Relaxed structures: CaSc2ZrO6

Hydrostatic pressure was applied to CaSc2ZrO6. The atoms and the lattice relaxed at each pressure.

CaSc2ZrO6 (R3), relaxed in r2SCAN+D3(BJ):
{"group": "R3", "cell": {"a": 5.463, "c": 14.378}, "sites": [["Ca", "3a", 0, 0, 0.0105], ["O", "9b", 0.007, 0.316, 0.8873], ["O", "9b", 0.0301, 0.6202, 0.0594], ["Sc", "3a", 0, 0, 0.2876], ["Sc", "3a", 0, 0, 0.7898], ["Zr", "3a", 0, 0, 0.4981]]}

CaSc2ZrO6 (R3), at 2.5 GPa, relaxed in r2SCAN:
{"group": "R3", "cell": {"a": 5.456, "c": 14.336}, "sites": [["Ca", "3a", 0, 0, 0.0107], ["O", "9b", 0.0072, 0.3158, 0.8873], ["O", "9b", 0.0301, 0.6203, 0.0592], ["Sc", "3a", 0, 0, 0.2875], ["Sc", "3a", 0, 0, 0.7898], ["Zr", "3a", 0, 0, 0.4982]]}

CaSc2ZrO6 (R3), at 2.5 GPa, relaxed in PBEsol:
{"group": "R3", "cell": {"a": 5.432, "c": 14.239}, "sites": [["Ca", "3a", 0, 0, 0.011], ["O", "9b", 0.0071, 0.3149, 0.8874], ["O", "9b", 0.0303, 0.6203, 0.059], ["Sc", "3a", 0, 0, 0.2873], ["Sc", "3a", 0, 0, 0.7897], ["Zr", "3a", 0, 0, 0.4985]]}

CaSc2ZrO6 (R3), at 2.5 GPa, relaxed in r2SCAN+D3(BJ):
{"group": "R3", "cell": {"a": 5.443, "c": 14.266}, "sites": [["Ca", "3a", 0, 0, 0.989], ["O", "9b", 0.0254, 0.3513, 0.7794], ["O", "9b", 0.0764, 0.713, 0.2743], ["Sc", "3a", 0, 0, 0.2103], ["Sc", "3a", 0, 0, 0.7126], ["Zr", "3a", 0, 0, 0.5014]]}

CaSc2ZrO6 (R3), at 5 GPa, relaxed in r2SCAN:
{"group": "R3", "cell": {"a": 5.437, "c": 14.227}, "sites": [["Ca", "3a", 0, 0, 0.9888], ["O", "9b", 0.0257, 0.3515, 0.7794], ["O", "9b", 0.0763, 0.713, 0.2744], ["Sc", "3a", 0, 0, 0.2103], ["Sc", "3a", 0, 0, 0.7127], ["Zr", "3a", 0, 0, 0.5013]]}

CaSc2ZrO6 (R3), at 5 GPa, relaxed in PBEsol:
{"group": "R3", "cell": {"a": 5.413, "c": 14.129}, "sites": [["Ca", "3a", 0, 0, 0.9884], ["O", "9b", 0.0267, 0.3524, 0.7792], ["O", "9b", 0.0764, 0.7128, 0.2746], ["Sc", "3a", 0, 0, 0.2105], ["Sc", "3a", 0, 0, 0.713], ["Zr", "3a", 0, 0, 0.501]]}

CaSc2ZrO6 (R3), at 5 GPa, relaxed in r2SCAN+D3(BJ):
{"group": "R3", "cell": {"a": 5.425, "c": 14.157}, "sites": [["Ca", "3a", 0, 0, 0.0116], ["O", "9b", 0.0079, 0.3149, 0.8873], ["O", "9b", 0.03, 0.6204, 0.0588], ["Sc", "3a", 0, 0, 0.2871], ["Sc", "3a", 0, 0, 0.7896], ["Zr", "3a", 0, 0, 0.4991]]}

CaSc2ZrO6 (R3), at 7.5 GPa, relaxed in r2SCAN:
{"group": "R3", "cell": {"a": 5.42, "c": 14.121}, "sites": [["Ca", "3a", 0, 0, 0.9882], ["O", "9b", 0.0267, 0.352, 0.7793], ["O", "9b", 0.0762, 0.7129, 0.2746], ["Sc", "3a", 0, 0, 0.2104], ["Sc", "3a", 0, 0, 0.713], ["Zr", "3a", 0, 0, 0.5008]]}

CaSc2ZrO6 (R3), at 7.5 GPa, relaxed in PBEsol:
{"group": "R3", "cell": {"a": 5.396, "c": 14.018}, "sites": [["Ca", "3a", 0, 0, 0.0122], ["O", "9b", 0.008, 0.3137, 0.8875], ["O", "9b", 0.0302, 0.6206, 0.0585], ["Sc", "3a", 0, 0, 0.2867], ["Sc", "3a", 0, 0, 0.7894], ["Zr", "3a", 0, 0, 0.4995]]}

CaSc2ZrO6 (R3), at 7.5 GPa, relaxed in r2SCAN+D3(BJ):
{"group": "R3", "cell": {"a": 5.408, "c": 14.051}, "sites": [["Ca", "3a", 0, 0, 0.9878], ["O", "9b", 0.0273, 0.3523, 0.7793], ["O", "9b", 0.0761, 0.7128, 0.2748], ["Sc", "3a", 0, 0, 0.2105], ["Sc", "3a", 0, 0, 0.7131], ["Zr", "3a", 0, 0, 0.5004]]}
